Relaxed structures: Sb2S3

Biaxial strain was applied to a sheet of Sb2S3 in its plane. Positive strain is tensile. Only the atoms relaxed in the strained cells.

A sheet of Sb2S3, -1.5% biaxial strain in its plane, relaxed in PBEsol (VASP):
10
Lattice="10.5802 0 0 0 3.7506 0 0 0 18.8366" pbc="T T F"
S 8.561 2.813 6.866
Sb 10.196 0.938 7.688
S 5.676 0.938 7.797
S 1.417 2.813 8.936
Sb 6.969 2.813 8.919
Sb 3.611 0.938 9.918
S 9.163 0.938 9.9
S 4.904 2.813 11.04
Sb 0.384 2.813 11.149
S 2.019 0.938 11.971

A sheet of Sb2S3, -0.75% biaxial strain in its plane, relaxed in PBEsol (VASP):
10
Lattice="10.6608 0 0 0 3.7792 0 0 0 18.8366" pbc="T T F"
S 8.622 2.834 6.902
Sb 10.259 0.945 7.701
S 5.763 0.945 7.824
S 1.414 2.834 8.917
Sb 7.033 2.834 8.953
Sb 3.627 0.945 9.884
S 9.246 0.945 9.92
S 4.898 2.834 11.012
Sb 0.402 2.834 11.135
S 2.039 0.945 11.935

A sheet of Sb2S3, +0.75% biaxial strain in its plane, relaxed in PBEsol (VASP):
10
Lattice="10.8219 0 0 0 3.8363 0 0 0 18.8366" pbc="T T F"
S 8.741 2.877 6.975
Sb 10.383 0.959 7.73
S 5.93 0.959 7.886
S 1.407 2.877 8.874
Sb 7.16 2.877 9.02
Sb 3.662 0.959 9.816
S 9.414 0.959 9.963
S 4.892 2.877 10.95
Sb 0.438 2.877 11.106
S 2.081 0.959 11.861

A sheet of Sb2S3, +1.5% biaxial strain in its plane, relaxed in PBEsol (VASP):
10
Lattice="10.9024 0 0 0 3.8648 0 0 0 18.8366" pbc="T T F"
S 8.802 2.899 7.012
Sb 10.447 0.966 7.745
S 6.01 0.966 7.918
S 1.403 2.899 8.852
Sb 7.223 2.899 9.052
Sb 3.68 0.966 9.784
S 9.499 0.966 9.984
S 4.892 2.899 10.919
Sb 0.456 2.899 11.091
S 2.1 0.966 11.825
